Relaxed structures: Cs4PI

In Cs4PI, every Cs atom was replaced by Rb or Tl. Each began in the structure of Cs4PI, and the atoms and the lattice relaxed within its symmetry.

Cs4PI (R-3m), relaxed in PBEsol:
{"group": "R-3m", "cell": {"a": 6.136, "c": 29.617}, "sites": [["Cs", "6c", 0, 0, 0.1115], ["Cs", "6c", 0, 0, 0.3605], ["I", "3b", 0, 0, 0.5], ["P", "3a", 0, 0, 0]]}

Cs4PI (R-3m), relaxed in HSE06:
{"group": "R-3m", "cell": {"a": 6.286, "c": 30.37}, "sites": [["Cs", "6c", 0, 0, 0.1099], ["Cs", "6c", 0, 0, 0.3592], ["I", "3b", 0, 0, 0.5], ["P", "3a", 0, 0, 0]]}

Rb4PI (R-3m), relaxed in PBEsol:
{"group": "R-3m", "cell": {"a": 5.904, "c": 28.948}, "sites": [["I", "3b", 0, 0, 0.5], ["P", "3a", 0, 0, 0], ["Rb", "6c", 0, 0, 0.1102], ["Rb", "6c", 0, 0, 0.3578]]}

Rb4PI (R-3m), relaxed in HSE06:
{"group": "R-3m", "cell": {"a": 6.0, "c": 29.574}, "sites": [["I", "3b", 0, 0, 0.5], ["P", "3a", 0, 0, 0], ["Rb", "6c", 0, 0, 0.1087], ["Rb", "6c", 0, 0, 0.3562]]}

Tl4PI (R-3m), held on the lattice of Cs4PI, relaxed in r2SCAN:
{"group": "R-3m", "cell": {"a": 6.275, "c": 30.062}, "sites": [["I", "3b", 0, 0, 0.5], ["P", "3a", 0, 0, 0], ["Tl", "6c", 0, 0, 0.0965], ["Tl", "6c", 0, 0, 0.3617]]}

Tl4PI (R-3m), held on the lattice of Cs4PI, relaxed in PBEsol:
{"group": "R-3m", "cell": {"a": 6.136, "c": 29.622}, "sites": [["I", "3b", 0, 0, 0.5], ["P", "3a", 0, 0, 0], ["Tl", "6c", 0, 0, 0.0984], ["Tl", "6c", 0, 0, 0.3588]]}

Tl4PI (R-3m), held on the lattice of Cs4PI, relaxed in HSE06:
{"group": "R-3m", "cell": {"a": 6.289, "c": 30.37}, "sites": [["I", "3b", 0, 0, 0.5], ["P", "3a", 0, 0, 0], ["Tl", "6c", 0, 0, 0.0957], ["Tl", "6c", 0, 0, 0.36]]}
